Computed properties of CaMg3Te4 (P-43m)

CaMg3Te4 was built from MgTe (F-43m) by replacing 25% of the Mg by Ca in an ordered pattern.

Method
r2SCAN: meta-GGA DFT (VASP), gave the structure
G0W0@r2SCAN: many-body GW (VASP), at the r2SCAN geometry

Computing times, on virtual CPUs of a shared Intel Xeon server
Method | k-points | One run
r2SCAN (VASP) | 4×4×4 | 1.9 min on 1 CPU
HSE06 (VASP) | 2×2×2 | 67 s on 1 CPU
G0W0@r2SCAN (VASP) | 2×2×2 | 10 min on 16 CPUs
evGW0@r2SCAN (VASP) | 2×2×2 | 5.4 min on 8 CPUs
One run is the wall time to compute the 8-atom cell from scratch, at fixed geometry with those k-points, plus any analysis of its bands, orbitals and charges, which differs between methods.

The G0W0@r2SCAN gap is rough, as its basis and k-mesh aren't fully converged. Spin-orbit coupling is left out of the properties listed below, though the crystal holds Te. For the thermal conductivity, force constants were fitted to randomly displaced supercells, with k-meshes of their own, for the phonons' Boltzmann equation with three-phonon, four-phonon and isotope scattering. The crystal is perfect, ordered and at its 0 K volume, and conduction and scattering by electrons are left out. With r2SCAN or PBEsol, half of about 90 measured crystals came within a fifth and nine in ten within a factor of 2, not counting the softest and most anharmonic, for which no value is given. Where no program gave Born charges under r2SCAN, PBEsol's were used, which in eleven tests changed a value by up to 4%. A random alloy can conduct several times less than an ordered one, and tens of times less if its masses differ widely. A learned potential lacks long-range dipole forces, and is typically 10 to 25% from DFT.

Structure
The crystal is cubic (P-43m). Its primitive cell in fractional coordinates:
a, b, c = 6.62, 6.62, 6.62 Å; α, β, γ = 90°, 90°, 90°
Ca 0 0 0
Mg 0 0.5 0.5
Mg 0.5 0 0.5
Mg 0.5 0.5 0
Te 0.7362 0.2638 0.2638
Te 0.7362 0.7362 0.7362
Te 0.2638 0.2638 0.7362
Te 0.2638 0.7362 0.2638

Properties
Band gap (eV): r2SCAN gives 2.97, G0W0@r2SCAN gives 3.90
Formation energy (eV/atom): r2SCAN gives −1.177
Volume per atom (Å³): r2SCAN gives 36.27
Mean lattice thermal conductivity at 300 K (W/(m K)): r2SCAN gives 4.71

In r2SCAN the gap is direct in this ordered cell; the valence edge is mainly Te p; the conduction edge is mainly Te s and Mg s. The self-consistent evGW0@r2SCAN in the program VASP gives a band gap of 3.93 eV. PBEsol in the program VASP disagrees on the mean lattice thermal conductivity at 300 K, giving 2.45 W/(m K).

Stability
At 0 K, r2SCAN finds no imaginary vibration at the zone centre. Its r2SCAN energy of mixing from MgTe and CaTe in the F-43m structure is +26 meV/atom.